Relaxed structures: Bi2S2ICl

In Bi2S2ICl, every S atom was replaced by O or Se. Each began in the structure of Bi2S2ICl, and the atoms and the lattice relaxed within its symmetry.

Bi2O2ICl (Pmn21), relaxed in PBE+D3(BJ) (VASP):
{"group": "Pmn2_1", "cell": {"a": 3.886, "b": 7.57, "c": 9.218}, "sites": [["Bi", "2a", 0, 0.3953, 0.407], ["Bi", "2a", 0, 0.9296, 0.0845], ["Cl", "2a", 0, 0.7126, 0.6799], ["I", "2a", 0, 0.2271, 0.8371], ["O", "2a", 0, 0.116, 0.4585], ["O", "2a", 0, 0.6461, 0.0331]]}

Bi2Se2ICl (Pmn21), relaxed in PBE+D3(BJ) (VASP):
{"group": "Pmn2_1", "cell": {"a": 4.133, "b": 8.547, "c": 10.155}, "sites": [["Bi", "2a", 0, 0.3719, 0.355], ["Bi", "2a", 0, 0.8884, 0.1313], ["Cl", "2a", 0, 0.7636, 0.6872], ["I", "2a", 0, 0.2708, 0.8359], ["Se", "2a", 0, 0.0668, 0.4431], ["Se", "2a", 0, 0.5828, 0.0475]]}

Bi2Se2ICl (Pmn21), held on the lattice of Bi2S2ICl, relaxed in r2SCAN+D3(BJ) (VASP):
{"group": "Pmn2_1", "cell": {"a": 4.089, "b": 8.47, "c": 9.821}, "sites": [["Bi", "2a", 0, 0.3788, 0.3534], ["Bi", "2a", 0, 0.8929, 0.1324], ["Cl", "2a", 0, 0.759, 0.6807], ["I", "2a", 0, 0.2654, 0.8431], ["Se", "2a", 0, 0.0725, 0.4391], ["Se", "2a", 0, 0.585, 0.0513]]}

Bi2Se2ICl (Pmn21), held on the lattice of Bi2S2ICl, relaxed in PBE+D3(BJ) (VASP):
{"group": "Pmn2_1", "cell": {"a": 4.08, "b": 8.361, "c": 9.678}, "sites": [["Bi", "2a", 0, 0.3863, 0.3526], ["Bi", "2a", 0, 0.9003, 0.1328], ["Cl", "2a", 0, 0.7576, 0.6775], ["I", "2a", 0, 0.2646, 0.8461], ["Se", "2a", 0, 0.0712, 0.4357], ["Se", "2a", 0, 0.5839, 0.0552]]}
